Relaxed structures: HZn2PO5

In HZn2PO5, one Zn atom in 8 (site 1 of 2) was replaced by Li, Al or Cu. All runs used one cell of 36 atoms, in which the atoms and the lattice relaxed.

HZn2PO5 (P-1), relaxed in PBEsol:
{"group": "P-1", "cell": {"a": 5.503, "b": 5.673, "c": 6.518, "alpha": 77.23, "beta": 77.8, "gamma": 87.43}, "sites": [["H", "2i", 0.4483, 0.9055, 0.8194], ["O", "2i", 0.0305, 0.2482, 0.5116], ["O", "2i", 0.0529, 0.6141, 0.1346], ["O", "2i", 0.2272, 0.0124, 0.1513], ["O", "2i", 0.3634, 0.8877, 0.7041], ["O", "2i", 0.4024, 0.6193, 0.3324], ["P", "2i", 0.163, 0.751, 0.2763], ["Zn", "2i", 0.0305, 0.7381, 0.811], ["Zn", "2i", 0.3869, 0.2473, 0.5078]]}

Al substituting for Zn (site 1 of 2) in HZn2PO5 (P-1), 1 in 8, relaxed in PBEsol:
36
Lattice="4.0958 -1.3453 -6.3329 1.1031 -4.3137 6.279 -5.7613 -5.699 -0.0641" pbc="T T T"
O 1.127 -3.196 -4.151
O -1.215 -7.788 -3.313
Zn 2.584 -2.046 -3.292
Al 1.235 -4.888 -3.173
O -0.57 -4.899 -3.025
O 2.573 -4.087 -2.233
O 1.283 -6.507 -2.025
O 1.594 -1.056 -1.876
P 3.976 -4.683 -1.827
P -1.428 -4.631 -1.734
Zn -0.426 -7.426 -1.324
H 1.943 -6.348 -1.292
H -3.5 -6.523 -1.24
Zn -0.102 -1.755 -1.145
O -1.041 -9.346 -1.006
O -1.699 -5.955 -0.999
O 3.742 -5.983 -1.034
O -0.62 -3.664 -0.821
O 0.117 -7.758 0.731
Zn -0.476 -9.654 0.945
O 1.206 -5.482 0.914
O -4.299 -5.402 0.923
O 0.383 -2.001 0.87
H 2.927 -4.868 1.126
H -2.586 -4.789 1.155
Zn -0.094 -3.957 1.196
O -2.144 -10.332 1.741
P 0.89 -6.788 1.673
P -4.543 -6.728 1.687
O -1.961 -4.457 1.858
O -3.175 -7.39 2.032
O 0.113 -6.451 2.972
Zn -3.111 -9.271 3.141
Zn -1.815 -6.444 3.089
O 0.668 -3.601 3.193
O -1.678 -8.29 4.143

Cu substituting for Zn (site 1 of 2) in HZn2PO5 (P-1), 1 in 8, spin-polarized, relaxed in PBEsol:
36
Lattice="4.166 -1.3424 -6.2237 1.1186 -4.2736 6.1618 -5.8173 -5.6201 -0.0493" pbc="T T T"
O 1.175 -3.1 -4.088
O -1.195 -7.707 -3.261
Zn 2.657 -2.082 -3.167
O -0.757 -4.892 -3.098
Cu 1.171 -4.792 -2.989
O 2.733 -3.934 -2.137
O 1.268 -6.512 -1.936
P -1.509 -4.589 -1.761
P 4.085 -4.611 -1.779
O 1.58 -1.047 -1.847
Zn -0.436 -7.338 -1.27
H -3.621 -6.413 -1.166
H 1.899 -6.289 -1.203
Zn -0.149 -1.745 -1.198
O -1.764 -5.91 -1.005
O 3.811 -5.92 -1.011
O -0.909 -9.26 -0.933
O -0.638 -3.655 -0.878
O 0.145 -7.621 0.731
O 0.406 -2.014 0.809
O -4.342 -5.353 0.864
O 1.261 -5.371 0.906
Zn -0.372 -9.532 1.073
H 3.068 -4.855 1.082
H -2.45 -4.79 1.069
Zn -0.097 -3.921 1.153
P -4.584 -6.657 1.643
O -2.103 -10.23 1.741
P 0.949 -6.676 1.664
O -1.808 -4.588 1.789
O -3.22 -7.314 2.005
O 0.15 -6.374 2.96
Zn -1.816 -6.266 2.954
Zn -3.145 -9.16 3.069
O 0.712 -3.563 3.141
O -1.744 -8.169 4.076
